Relaxed structures: FePtNi

One point defect at a time was put into FePtNi: Pt-on-Fe antisite (next to 3 Fe, 6 Ni and 3 Pt); Ni vacancy (next to 3 Fe, 3 Ni and 6 Pt); C interstitial. The perfect cell has 36 atoms. Its lattice was held, and the atoms relaxed.

FePtNi (Cm), spin-polarized, relaxed in PBE:
{"group": "Cm", "cell": {"a": 13.495, "b": 2.687, "c": 4.534, "beta": 107.84}, "sites": [["Fe", "2a", 0.3287, 0, 0.9993], ["Fe", "2a", 0.4992, 0, 0.5055], ["Ni", "2a", 0.1713, 0.5, 0.009], ["Ni", "2a", 0.3371, 0.5, 0.4836], ["Pt", "2a", 0.1702, 0, 0.5092], ["Pt", "2a", 0.4935, 0.5, 0.9934]]}

A neutral Pt-on-Fe antisite (next to 3 Fe, 6 Ni and 3 Pt) in FePtNi (Cm), 36-atom cell, spin-polarized, relaxed in PBE:
36
Lattice="-6.8802 -4.0307 0.0779 6.8802 -4.0307 -0.0779 -3.156 0 8.5015" pbc="T T T"
Ni -2.523 -5.408 0.769
Ni 4.332 -4.031 0.763
Ni -2.523 -2.653 0.769
Ni 1.783 -6.692 1.373
Ni 1.852 -4.031 1.403
Ni 1.783 -1.369 1.373
Fe -0.798 -6.714 2.096
Fe -0.803 -4.031 2.106
Fe -0.798 -1.347 2.096
Fe 3.497 -5.392 2.745
Fe 3.497 -2.67 2.745
Pt -3.367 -4.031 2.771
Pt 1.038 -5.372 3.508
Pt 1.038 -2.689 3.508
Pt -5.918 -4.031 3.595
Pt 5.212 -4.031 4.147
Pt -1.612 -5.389 4.285
Pt -1.612 -2.672 4.285
Ni 2.762 -4.031 4.997
Ni -4.12 -5.377 5.094
Ni -4.12 -2.684 5.094
Ni -6.624 -5.384 5.724
Ni 0.277 -4.031 5.652
Ni -6.624 -2.678 5.724
Fe -2.38 -6.726 6.355
Fe -2.379 -4.031 6.374
Fe -2.38 -1.335 6.355
Fe 1.912 -5.385 6.998
Fe 1.912 -2.676 6.998
Fe -4.977 -4.031 7.075
Pt -0.551 -5.371 7.748
Pt -0.551 -2.69 7.748
Pt -7.44 -4.031 7.833
Pt 3.63 -4.031 8.398
Pt -3.224 -5.374 8.482
Pt -3.224 -2.687 8.482

A neutral Ni vacancy (next to 3 Fe, 3 Ni and 6 Pt) in FePtNi (Cm), 36-atom cell, spin-polarized, relaxed in PBE:
35
Lattice="-6.8802 -4.0307 0.0779 6.8802 -4.0307 -0.0779 -3.156 0 8.5015" pbc="T T T"
Ni -2.543 -5.369 0.838
Ni 4.338 -4.036 0.76
Ni -2.517 -2.687 0.831
Ni 1.829 -4.017 1.393
Ni -5.052 -5.388 1.47
Fe -0.781 -6.718 2.092
Fe -0.777 -4.035 2.096
Fe -0.777 -1.339 2.096
Fe 3.445 -5.402 2.702
Fe 3.468 -2.687 2.749
Fe -3.435 -4.003 2.78
Pt 1.035 -5.383 3.483
Pt 1.023 -2.687 3.526
Pt -5.845 -4.022 3.561
Pt 5.207 -4.032 4.134
Pt -1.673 -5.373 4.211
Pt -1.681 -2.687 4.208
Ni 2.757 -4.034 5.015
Ni -4.123 -5.371 5.093
Ni -4.134 -2.687 5.078
Ni 0.243 -4.047 5.647
Ni -6.637 -5.358 5.725
Ni -6.632 -2.687 5.724
Fe -2.359 -4.035 6.344
Fe -2.359 -1.339 6.344
Fe -2.344 -6.718 6.362
Fe 1.915 -5.38 7.012
Fe 1.918 -2.687 6.99
Fe -4.966 -4.025 7.09
Pt -0.544 -5.386 7.793
Pt -0.536 -2.687 7.759
Pt -7.424 -4.019 7.871
Pt 3.659 -4.025 8.411
Pt -3.221 -5.38 8.489
Pt -3.21 -2.687 8.477

A neutral C interstitial in FePtNi (Cm), 36-atom cell, spin-polarized, relaxed in PBE:
37
Lattice="-6.8802 -4.0307 0.0779 6.8802 -4.0307 -0.0779 -3.156 0 8.5015" pbc="T T T"
Pt -0.118 -5.338 0.002
Pt -0.118 -2.651 0.002
Ni -2.564 -5.375 0.832
Ni 4.295 -3.994 0.776
Ni -2.564 -2.613 0.832
C -3.841 -3.994 1.157
Ni 1.765 -6.651 1.4
Ni 1.815 -3.994 1.398
Ni -5.115 -5.369 1.477
Fe -0.812 -6.71 2.119
Fe -0.806 -3.994 2.129
Fe -0.812 -1.279 2.119
Fe 3.465 -5.31 2.787
Fe 3.465 -2.679 2.787
Fe -3.417 -3.994 2.952
Pt 1.006 -5.334 3.51
Pt 1.006 -2.655 3.51
Pt -5.899 -3.994 3.635
Pt -1.674 -5.342 4.241
Pt 5.201 -3.994 4.199
Pt -1.674 -2.646 4.241
Ni 2.725 -3.994 5.025
Ni -4.147 -5.356 5.082
Ni -4.147 -2.633 5.082
Ni 0.24 -6.638 5.631
Ni 0.231 -3.994 5.64
Ni -6.64 -5.381 5.709
Fe -2.426 -3.994 6.348
Fe -2.433 -6.654 6.357
Fe -2.433 -1.335 6.357
Fe 1.861 -5.345 7.016
Fe -4.958 -3.994 7.019
Fe 1.861 -2.644 7.016
Pt -0.6 -5.314 7.734
Pt -7.478 -3.994 7.692
Pt -0.6 -2.675 7.734
Pt 3.581 -3.994 8.385
